Relaxed structures: W2SeTe3

In W2SeTe3, one Te atom in 12 (site 3 of 3) was replaced by Sb, I or Bi. All runs used one cell of 24 atoms, in which the atoms and the lattice relaxed.

Sb substituting for Te (site 3 of 3) in W2SeTe3 (P3m1), 1 in 12, relaxed in rev-vdW-DF2 (VASP):
{"group": "P3m1", "cell": {"a": 6.932, "c": 13.827}, "sites": [["Sb", "1a", 0, 0, 0.3978], ["Se", "1b", "1/3", "2/3", 0.6219], ["Se", "3d", 0.3328, 0.1664, 0.622], ["Te", "1a", 0, 0, 0.118], ["Te", "1b", "1/3", "2/3", 0.8734], ["Te", "3d", 0.3335, 0.1668, 0.8733], ["Te", "3d", 0.5003, 0.0007, 0.3881], ["Te", "3d", 0.5007, 0.0014, 0.1219], ["W", "1a", 0, 0, 0.7386], ["W", "1b", "1/3", "2/3", 0.2551], ["W", "3d", 0.325, 0.1625, 0.2547], ["W", "3d", 0.5, 0, 0.7384]]}

I substituting for Te (site 3 of 3) in W2SeTe3 (P3m1), 1 in 12, relaxed in rev-vdW-DF2 (VASP):
{"group": "P3m1", "cell": {"a": 6.937, "c": 13.857}, "sites": [["I", "1a", 0, 0, 0.3817], ["Se", "1b", "1/3", "2/3", 0.6227], ["Se", "3d", 0.3332, 0.1666, 0.6224], ["Te", "1a", 0, 0, 0.1286], ["Te", "1b", "1/3", "2/3", 0.8733], ["Te", "3d", 0.0021, 0.5011, 0.1178], ["Te", "3d", 0.0037, 0.5019, 0.3923], ["Te", "3d", 0.3333, 0.1667, 0.8736], ["W", "1a", 0, 0, 0.739], ["W", "1b", "1/3", "2/3", 0.2547], ["W", "3d", 0.3553, 0.1777, 0.2547], ["W", "3d", 0.5001, 0.0002, 0.739]]}

Bi substituting for Te (site 3 of 3) in W2SeTe3 (P3m1), 1 in 12, relaxed in rev-vdW-DF2 (VASP):
{"group": "P3m1", "cell": {"a": 6.937, "c": 13.921}, "sites": [["Bi", "1a", 0, 0, 0.4041], ["Se", "1b", "1/3", "2/3", 0.6239], ["Se", "3d", 0.3337, 0.1669, 0.6244], ["Te", "1a", 0, 0, 0.1167], ["Te", "1b", "1/3", "2/3", 0.8742], ["Te", "3d", 0.3334, 0.1667, 0.8738], ["Te", "3d", 0.5001, 0.0003, 0.3848], ["Te", "3d", 0.501, 0.002, 0.1208], ["W", "1a", 0, 0, 0.74], ["W", "1b", "1/3", "2/3", 0.2527], ["W", "3d", 0.0005, 0.5003, 0.7401], ["W", "3d", 0.3241, 0.162, 0.2522]]}
